Relaxed structures: Hg2SSe

Biaxial strain was applied to Hg2SSe in the (010) plane. Positive strain is tensile. Indices refer to the conventional cell of the ordered crystal (Cm). On the hexagonal axes of the simpler crystal in which S and Se aren't told apart, (010) is of the type {11-20}. The atoms and the rest of the lattice relaxed, so that the only stress is the imposed one.

Hg2SSe (Cm), +0.8% biaxial strain in the (010) plane, relaxed in PBEsol (Quantum ESPRESSO):
{"group": "Cm", "cell": {"a": 15.828, "b": 4.212, "c": 7.424, "beta": 117.88}, "sites": [["Hg", "2a", 0.0066, 0, 0.3505], ["Hg", "2a", 0.2491, 0.5, 0.4211], ["Hg", "2a", 0.2514, 0, 0.9134], ["Hg", "2a", 0.4937, 0, 0.8155], ["S", "2a", 0.1902, 0, 0.5273], ["S", "2a", 0.4342, 0.5, 0.596], ["Se", "2a", 0.1842, 0.5, 0.0203], ["Se", "2a", 0.4406, 0, 0.1059]]}

Hg2SSe (Cm), +1.6% biaxial strain in the (010) plane, relaxed in PBEsol (Quantum ESPRESSO):
{"group": "Cm", "cell": {"a": 15.953, "b": 4.174, "c": 7.483, "beta": 117.88}, "sites": [["Hg", "2a", 0.0055, 0.5, 0.1831], ["Hg", "2a", 0.2484, 0.5, 0.0868], ["Hg", "2a", 0.2501, 0, 0.5783], ["Hg", "2a", 0.4931, 0.5, 0.6493], ["S", "2a", 0.066, 0, 0.4065], ["S", "2a", 0.3105, 0.5, 0.4712], ["Se", "2a", 0.0602, 0.5, 0.8972], ["Se", "2a", 0.3161, 0, 0.9775]]}

Hg2SSe (Cm), +2.4% biaxial strain in the (010) plane, relaxed in PBEsol (Quantum ESPRESSO):
{"group": "Cm", "cell": {"a": 16.079, "b": 4.138, "c": 7.542, "beta": 117.88}, "sites": [["Hg", "2a", 0.0071, 0, 0.351], ["Hg", "2a", 0.2505, 0.5, 0.4221], ["Hg", "2a", 0.2519, 0, 0.9129], ["Hg", "2a", 0.4952, 0, 0.8182], ["S", "2a", 0.1889, 0, 0.5301], ["S", "2a", 0.4337, 0.5, 0.5913], ["Se", "2a", 0.1836, 0.5, 0.0243], ["Se", "2a", 0.4392, 0, 0.1001]]}

Hg2SSe (Cm), +2.4% biaxial strain in the (010) plane, other dimensions held, relaxed in PBEsol (Quantum ESPRESSO):
{"group": "Cm", "cell": {"a": 16.079, "b": 4.25, "c": 7.542, "beta": 117.88}, "sites": [["Hg", "2a", 0.0055, 0, 0.3484], ["Hg", "2a", 0.25, 0.5, 0.4228], ["Hg", "2a", 0.2505, 0, 0.9112], ["Hg", "2a", 0.495, 0, 0.8179], ["S", "2a", 0.1894, 0, 0.5267], ["S", "2a", 0.435, 0.5, 0.5968], ["Se", "2a", 0.1849, 0.5, 0.0222], ["Se", "2a", 0.4397, 0, 0.104]]}
